Relaxed structures: NpSi2

In NpSi2, one Np atom in 8 was replaced by Sc, Zr or Nb. All runs used one cell of 24 atoms, in which the atoms and the lattice relaxed.

NpSi2 (C2/c), spin-polarized, relaxed in HSE06:
{"group": "C2/c", "cell": {"a": 5.692, "b": 5.691, "c": 7.648, "beta": 111.42}, "sites": [["Np", "4e", 0, 0.1234, 0.25], ["Si", "8f", 0.0885, 0.3797, 0.9167]]}

Sc substituting for Np in NpSi2 (C2/c), 1 in 8, spin-polarized, relaxed in PBEsol:
24
Lattice="-1.9515 1.9515 7.0504 7.7218 -0.0047 -0.0219 -0.0047 7.7218 0.0219" pbc="T T T"
Np 5.779 1.916 -0.011
Sc 1.922 5.785 0.011
Np 5.775 5.775 0.007
Si 0.015 3.866 1.16
Si 3.824 3.863 1.153
Si 0.005 7.721 1.17
Si 3.826 7.719 1.162
Si 0.011 1.944 2.365
Si 3.845 1.941 2.361
Si 0.005 5.798 2.382
Si 3.846 5.796 2.379
Np 1.926 3.884 3.54
Np 5.792 3.88 3.514
Np 1.918 7.733 3.536
Np 5.791 7.736 3.51
Si -0.014 1.939 4.671
Si 3.852 1.933 4.668
Si -0.017 5.82 4.69
Si 3.851 5.821 4.686
Si 1.909 1.919 5.888
Si 5.774 1.912 5.875
Si 1.907 5.82 5.902
Si 5.774 5.825 5.891
Np -0.035 3.867 7.043

Zr substituting for Np in NpSi2 (C2/c), 1 in 8, spin-polarized, relaxed in PBEsol:
24
Lattice="-1.9488 1.9488 7.0431 7.7098 -0.0046 -0.0224 -0.0046 7.7098 0.0224" pbc="T T T"
Np 5.77 1.913 -0.011
Zr 1.92 5.777 0.011
Np 5.766 5.767 0.01
Si 0.016 3.861 1.158
Si 3.815 3.858 1.153
Si 0.007 7.709 1.167
Si 3.818 7.706 1.161
Si 0.018 1.941 2.361
Si 3.832 1.938 2.359
Si 0.006 5.79 2.38
Si 3.838 5.788 2.378
Np 1.921 3.881 3.544
Np 5.785 3.877 3.51
Np 1.911 7.717 3.533
Np 5.784 7.723 3.499
Si -0.014 1.934 4.665
Si 3.846 1.924 4.662
Si -0.016 5.812 4.686
Si 3.845 5.819 4.682
Si 1.904 1.914 5.882
Si 5.766 1.907 5.868
Si 1.903 5.813 5.899
Si 5.765 5.817 5.885
Np -0.034 3.863 7.033

Nb substituting for Np in NpSi2 (C2/c), 1 in 8, spin-polarized, relaxed in PBEsol:
24
Lattice="-1.9335 1.9335 7.0437 7.6667 -0.0035 -0.0178 -0.0035 7.6667 0.0178" pbc="T T T"
Np 5.733 1.898 -0.009
Nb 1.911 5.746 0.009
Np 5.739 5.74 0.046
Si 0.066 3.85 1.148
Si 0.058 7.656 1.15
Si 3.743 3.849 1.154
Si 3.746 7.65 1.154
Si 0.034 1.932 2.345
Si 3.798 1.928 2.359
Si 0.037 5.755 2.381
Si 3.792 5.753 2.397
Np 5.76 3.859 3.513
Np 1.903 7.671 3.531
Np 5.755 7.67 3.459
Np 1.905 3.857 3.585
Si -0.013 1.894 4.646
Si 3.83 1.896 4.667
Si -0.013 5.805 4.68
Si 3.83 5.799 4.698
Si 1.885 1.848 5.89
Si 5.751 1.841 5.872
Si 1.887 5.827 5.912
Si 5.748 5.831 5.896
Np -0.025 3.84 6.997
